Relaxed structures: NaRhS2

A uniaxial stress strained NaRhS2 along [11-20]. Positive strain is tensile. Indices refer to the conventional cell of the ordered crystal (P-3m1). The atoms and the rest of the lattice relaxed, so that the only stress is the imposed one.

NaRhS2 (P-3m1), relaxed in r2SCAN+D3(BJ)-ATM:
{"group": "P-3m1", "cell": {"a": 3.587, "c": 6.288}, "sites": [["Na", "1a", 0, 0, 0], ["Rh", "1b", 0, 0, 0.5], ["S", "2d", "1/3", "2/3", 0.3087]]}

NaRhS2 (P-3m1), -1% uniaxial strain along [11-20], relaxed in r2SCAN:
{"group": "C2/m", "cell": {"a": 6.253, "b": 3.564, "c": 6.354, "beta": 90.0}, "sites": [["Na", "2a", 0, 0, 0], ["Rh", "2c", 0, 0, 0.5], ["S", "4i", 0.1679, 0.5, 0.6901]]}

NaRhS2 (P-3m1), -1% uniaxial strain along [11-20], relaxed in PBEsol:
{"group": "C2/m", "cell": {"a": 6.236, "b": 3.554, "c": 6.306, "beta": 90.01}, "sites": [["Na", "2a", 0, 0, 0], ["Rh", "2c", 0, 0, 0.5], ["S", "4i", 0.1681, 0.5, 0.6853]]}

NaRhS2 (P-3m1), -1% uniaxial strain along [11-20], relaxed in r2SCAN+D3(BJ)-ATM:
{"group": "C2/m", "cell": {"a": 6.231, "b": 3.551, "c": 6.307, "beta": 90.02}, "sites": [["Na", "2a", 0, 0, 0], ["Rh", "2c", 0, 0, 0.5], ["S", "4i", 0.168, 0.5, 0.6917]]}

NaRhS2 (P-3m1), +1% uniaxial strain along [11-20], relaxed in r2SCAN:
{"group": "C2/m", "cell": {"a": 6.219, "b": 3.637, "c": 6.317, "beta": 90.02}, "sites": [["Na", "2a", 0, 0, 0], ["Rh", "2c", 0, 0, 0.5], ["S", "4i", 0.1654, 0.5, 0.3108]]}

NaRhS2 (P-3m1), +1% uniaxial strain along [11-20], relaxed in PBEsol:
{"group": "C2/m", "cell": {"a": 6.2, "b": 3.626, "c": 6.268, "beta": 90.02}, "sites": [["Na", "2a", 0, 0, 0], ["Rh", "2c", 0, 0, 0.5], ["S", "4i", 0.1653, 0.5, 0.3157]]}

NaRhS2 (P-3m1), +1% uniaxial strain along [11-20], relaxed in r2SCAN+D3(BJ)-ATM:
{"group": "C2/m", "cell": {"a": 6.196, "b": 3.623, "c": 6.27, "beta": 90.02}, "sites": [["Na", "2a", 0, 0, 0], ["Rh", "2c", 0, 0, 0.5], ["S", "4i", 0.1653, 0.5, 0.3091]]}

NaRhS2 (P-3m1), +2% uniaxial strain along [11-20], relaxed in r2SCAN:
{"group": "C2/m", "cell": {"a": 6.202, "b": 3.673, "c": 6.3, "beta": 90.05}, "sites": [["Na", "2a", 0, 0, 0], ["Rh", "2c", 0, 0, 0.5], ["S", "4i", 0.1641, 0.5, 0.3112]]}

NaRhS2 (P-3m1), +2% uniaxial strain along [11-20], relaxed in PBEsol:
{"group": "C2/m", "cell": {"a": 6.182, "b": 3.661, "c": 6.25, "beta": 90.04}, "sites": [["Na", "2a", 0, 0, 0], ["Rh", "2c", 0, 0, 0.5], ["S", "4i", 0.164, 0.5, 0.3162]]}

NaRhS2 (P-3m1), +2% uniaxial strain along [11-20], relaxed in r2SCAN+D3(BJ)-ATM:
{"group": "C2/m", "cell": {"a": 6.178, "b": 3.659, "c": 6.252, "beta": 90.06}, "sites": [["Na", "2a", 0, 0, 0], ["Rh", "2c", 0, 0, 0.5], ["S", "4i", 0.164, 0.5, 0.3095]]}

NaRhS2 (P-3m1), +2% uniaxial strain along [11-20], other dimensions held, relaxed in r2SCAN:
{"group": "C2/m", "cell": {"a": 6.236, "b": 3.673, "c": 6.335, "beta": 90.0}, "sites": [["Na", "2a", 0, 0, 0], ["Rh", "2c", 0, 0, 0.5], ["S", "4i", 0.1648, 0.5, 0.6876]]}

NaRhS2 (P-3m1), +2% uniaxial strain along [11-20], other dimensions held, relaxed in PBEsol:
{"group": "C2/m", "cell": {"a": 6.218, "b": 3.661, "c": 6.287, "beta": 90.0}, "sites": [["Na", "2a", 0, 0, 0], ["Rh", "2c", 0, 0, 0.5], ["S", "4i", 0.1647, 0.5, 0.6824]]}

NaRhS2 (P-3m1), +2% uniaxial strain along [11-20], other dimensions held, relaxed in r2SCAN+D3(BJ)-ATM:
{"group": "C2/m", "cell": {"a": 6.213, "b": 3.659, "c": 6.288, "beta": 90.0}, "sites": [["Na", "2a", 0, 0, 0], ["Rh", "2c", 0, 0, 0.5], ["S", "4i", 0.1648, 0.5, 0.6893]]}
